Relaxed structures: TiCu

In TiCu, every Ti atom was replaced by Mo, Sn or W. Each began in the structure of TiCu, and the atoms and the lattice relaxed within its symmetry.

MoCu (P4/nmm), unstable to distortion according to a learned potential, relaxed in LDA (GPAW):
{"group": "P4/nmm", "origin": 2, "cell": {"a": 3.13, "c": 5.429}, "sites": [["Cu", "2c", 0.25, 0.25, 0.8973], ["Mo", "2c", 0.25, 0.25, 0.3779]]}

SnCu (P4/nmm), unstable to distortion according to a learned potential, relaxed in PBEsol (VASP):
{"group": "P4/nmm", "origin": 2, "cell": {"a": 3.12, "c": 7.563}, "sites": [["Cu", "2c", 0.25, 0.25, 0.9228], ["Sn", "2c", 0.25, 0.25, 0.3098]]}

SnCu (P4/nmm), unstable to distortion according to a learned potential, relaxed in LDA (GPAW):
{"group": "P4/nmm", "origin": 2, "cell": {"a": 3.086, "c": 7.486}, "sites": [["Cu", "2c", 0.25, 0.25, 0.9231], ["Sn", "2c", 0.25, 0.25, 0.3079]]}

WCu (P4/nmm), relaxed in LDA (GPAW):
{"group": "P4/nmm", "origin": 2, "cell": {"a": 3.15, "c": 5.438}, "sites": [["Cu", "2c", 0.25, 0.25, 0.8973], ["W", "2c", 0.25, 0.25, 0.3764]]}

MoCu (P4/nmm), held on the lattice of TiCu, relaxed in LDA (GPAW):
{"group": "P4/nmm", "origin": 2, "cell": {"a": 3.045, "c": 5.773}, "sites": [["Cu", "2c", 0.25, 0.25, 0.8984], ["Mo", "2c", 0.25, 0.25, 0.3793]]}
